Relaxed structures: PbCO3

In PbCO3, a fraction x of the Pb atoms was replaced by Sr. Every composition used one cell of 15 atoms with 3 of these sites, and the atoms and the lattice relaxed.

PbCO3 (R32), relaxed in r2SCAN (VASP):
{"group": "R32", "cell": {"a": 5.207, "c": 9.537}, "sites": [["C", "3b", 0, 0, 0.5], ["O", "9e", 0, 0.7516, 0.5], ["Pb", "3a", 0, 0, 0]]}

SrPb2C3O9 (C2), unstable to distortion according to a learned potential, relaxed in PBEsol (VASP):
{"group": "C2", "cell": {"a": 13.017, "b": 5.099, "c": 6.657, "beta": 104.95}, "sites": [["C", "2b", 0, 0.945, 0.5], ["C", "4c", 0.1825, 0.5277, 0.1531], ["O", "2b", 0, 0.1995, 0.5], ["O", "4c", 0.0131, 0.8152, 0.6718], ["O", "4c", 0.1304, 0.3718, 0.0088], ["O", "4c", 0.1743, 0.7789, 0.1244], ["O", "4c", 0.243, 0.4363, 0.3254], ["Pb", "4c", 0.1629, 0.4905, 0.6606], ["Sr", "2a", 0, 0.0145, 0]]}

SrPb2C3O9 (C2), unstable to distortion according to a learned potential, relaxed in HSE06 (VASP):
{"group": "C2", "cell": {"a": 13.141, "b": 5.162, "c": 6.776, "beta": 104.4}, "sites": [["C", "2b", 0, 0.9751, 0.5], ["C", "4c", 0.1734, 0.5127, 0.1584], ["O", "2b", 0, 0.2248, 0.5], ["O", "4c", 0.0288, 0.8503, 0.6687], ["O", "4c", 0.1267, 0.3723, 0.0055], ["O", "4c", 0.1693, 0.7608, 0.143], ["O", "4c", 0.224, 0.4059, 0.3258], ["Pb", "4c", 0.1653, 0.4956, 0.667], ["Sr", "2a", 0, 0.0046, 0]]}

Sr2PbC3O9 (C2), unstable to distortion according to a learned potential, relaxed in PBEsol (VASP):
{"group": "C2", "cell": {"a": 12.692, "b": 5.227, "c": 6.61, "beta": 106.19}, "sites": [["C", "2a", 0, 0.6895, 0], ["C", "4c", 0.1494, 0.1523, 0.6607], ["O", "2a", 0, 0.9353, 0], ["O", "4c", 0.0587, 0.5654, 0.1629], ["O", "4c", 0.1114, 0.106, 0.4625], ["O", "4c", 0.1645, 0.3841, 0.7339], ["O", "4c", 0.17, 0.9612, 0.7921], ["Pb", "2b", 0, 0.6844, 0.5], ["Sr", "4c", 0.1682, 0.1764, 0.1385]]}

SrCO3 (R32), relaxed in r2SCAN (VASP):
{"group": "R32", "cell": {"a": 5.158, "c": 9.464}, "sites": [["C", "3b", 0, 0, 0.5], ["O", "9e", 0, 0.7495, 0.5], ["Sr", "3a", 0, 0, 0]]}
